MgSnTe2 (P3m1)

The starting structure is a calculated one from the Alexandria database (agm003625198).

We optimised the atoms and lattice with plane-wave r2SCAN in VASP, keeping the symmetry. We then ran the hybrid HSE06 (VASP) on the result.

Computing times, on virtual CPUs of a shared Intel Xeon server
Method | k-points | One run
r2SCAN (VASP) | 7×7×4 | 64 s on 1 CPU
SCAN (VASP) | 7×7×4 | 81 s on 1 CPU
revM06 (VASP) | 4×4×2 | 2.5 min on 1 CPU
HSE06 (VASP) | 4×4×2 | 99 s on 1 CPU
One run is the wall time to compute the 4-atom cell from scratch, at fixed geometry with those k-points, plus any analysis of its bands, orbitals and charges, which differs between methods.

Spin-orbit coupling is left out of the gap, though the crystal holds Te. A mobility here is the drift mobility that phonons alone allow, with no impurities, defects or alloy disorder; a Hall mobility can be 0.6 to 2 times that. It is from the Boltzmann equation at the r2SCAN geometry, with bands fitted to a separate HSE06 run and spin–orbit coupling added. The phonons and couplings are PBEsol's, as the program for them takes no meta-GGA. The phonons are adjusted to match the speeds of sound and zone-centre vibrations of r2SCAN (VASP), and PBEsol's permittivity is lowered by a rule tuned to measured ones. In tests with r2SCAN the mobility was 0.7 to 1.2 times the highest measured one for the purest crystals (Si, Ge, GaAs and InP). Across 33 crystals this ratio was typically 1.3, as it was with PBEsol, and between 0.8 and 5 in four cases out of five. A change of under about 10% can be numerical. For electrons, two kinds of valley lie so close in energy that HSE06's usual error could change the mobility greatly.

Property | r2SCAN | HSE06
Band gap (eV) | 1.59 | 1.75
Formation energy (eV/atom) | −0.607 | n/a
Volume per atom (Å³) | 34.34 | n/a
Electron mobility at 300 K (mean over directions), in cm²/(V s) | 66.0 | n/a

In r2SCAN the gap is indirect; the valence edge is mainly Te p and Sn s; the conduction edge is mainly Sn p and Te s. revM06 typically makes a semiconductor's gap 1.3 eV too wide. The hybrid revM06 in the program VASP disagrees on the band gap, giving 3.06 eV. PBEsol+SOC in the program GPAW disagrees on the band gap, giving 1.01 eV.

At 0 K, r2SCAN finds no imaginary vibration at the zone centre.

data_MgSnTe2
_symmetry_space_group_name_H-M 'P3m1'
_symmetry_Int_Tables_number 156
_cell_length_a 4.524
_cell_length_b 4.524
_cell_length_c 7.751
_cell_angle_alpha 90
_cell_angle_beta 90
_cell_angle_gamma 120
loop_
_atom_site_label
_atom_site_fract_x
_atom_site_fract_y
_atom_site_fract_z
Mg1 0 0 0.9999
Sn1 0.3333 0.6667 0.4386
Te1 0 0 0.637
Te2 0.6667 0.3333 0.13